Relaxed structures: HfC

One point defect at a time was put into HfC: Hf vacancy (site 1 of 2); Hf vacancy (site 2 of 2); H interstitial. The perfect cell has 32 atoms. Its lattice was held, and the atoms relaxed.

A neutral Hf vacancy (site 1 of 2) in HfC (P63mc), 32-atom cell, spin-polarized, relaxed in PBE (VASP):
{"group": "P3m1", "cell": {"a": 7.332, "c": 10.806}, "sites": [["C", "1a", 0, 0, 0.7246], ["C", "1b", "1/3", "2/3", 0.2501], ["C", "1c", "2/3", "1/3", 0.4851], ["C", "1c", "2/3", "1/3", 0.9957], ["C", "3d", 0.1673, 0.3346, 0.4945], ["C", "3d", 0.1774, 0.3548, 0.9903], ["C", "3d", 0.3311, 0.1656, 0.2487], ["C", "3d", 0.5027, 0.0053, 0.745], ["Hf", "1b", "1/3", "2/3", 0.4467], ["Hf", "1c", "2/3", "1/3", 0.1981], ["Hf", "1c", "2/3", "1/3", 0.6907], ["Hf", "3d", 0.1671, 0.3342, 0.1921], ["Hf", "3d", 0.1689, 0.3378, 0.6983], ["Hf", "3d", 0.3315, 0.1657, 0.446], ["Hf", "3d", 0.5027, 0.0055, 0.9428]]}

A neutral Hf vacancy (site 2 of 2) in HfC (P63mc), 32-atom cell, relaxed in PBE (VASP):
{"group": "P3m1", "cell": {"a": 7.332, "c": 10.806}, "sites": [["C", "1a", 0, 0, 0.2495], ["C", "1b", "1/3", "2/3", 0.0052], ["C", "1b", "1/3", "2/3", 0.4348], ["C", "1c", "2/3", "1/3", 0.7505], ["C", "3d", 0.1549, 0.3098, 0.7496], ["C", "3d", 0.3305, 0.1653, 0.991], ["C", "3d", 0.3326, 0.1663, 0.4905], ["C", "3d", 0.5044, 0.0089, 0.2466], ["Hf", "1a", 0, 0, 0.4472], ["Hf", "1b", "1/3", "2/3", 0.2143], ["Hf", "1c", "2/3", "1/3", 0.946], ["Hf", "3d", 0.1701, 0.3401, 0.9451], ["Hf", "3d", 0.3329, 0.1664, 0.196], ["Hf", "3d", 0.334, 0.167, 0.6933], ["Hf", "3d", 0.5001, 0.0002, 0.4433]]}

A neutral H interstitial in HfC (P63mc), 32-atom cell, relaxed in PBE (VASP):
33
Lattice="7.3317 0 0 -3.6658 6.3494 0 0 0 10.8058" pbc="T T T"
Hf 7.28 0.035 2.04
Hf -1.836 3.237 2.01
Hf 3.644 0.069 2.088
Hf 1.826 3.217 2.088
C -0.025 2.151 2.607
C -1.871 5.349 2.607
C 1.791 5.331 2.637
C 3.696 2.198 2.661
Hf 0.027 2.095 4.727
Hf -1.894 5.422 4.727
Hf 3.713 2.208 4.797
Hf 1.785 5.328 4.762
C 3.621 0.082 5.233
C 1.826 3.191 5.233
C 7.269 0.028 5.267
C -1.752 3.286 5.345
H -0.821 3.823 5.75
Hf 3.608 0.05 7.475
Hf 7.275 0.031 7.498
Hf 1.792 3.196 7.475
Hf 5.438 3.204 7.647
C 1.775 1.089 8.038
C -0.033 4.278 8.029
C 5.437 1.079 8.053
C 3.597 4.266 8.053
Hf 1.784 1.094 10.179
Hf 5.446 1.081 10.186
Hf -0.013 4.289 10.176
Hf 3.604 4.272 10.186
C 5.469 3.221 10.584
C 3.614 0.047 10.693
C 7.282 0.035 10.651
C 1.792 3.202 10.693
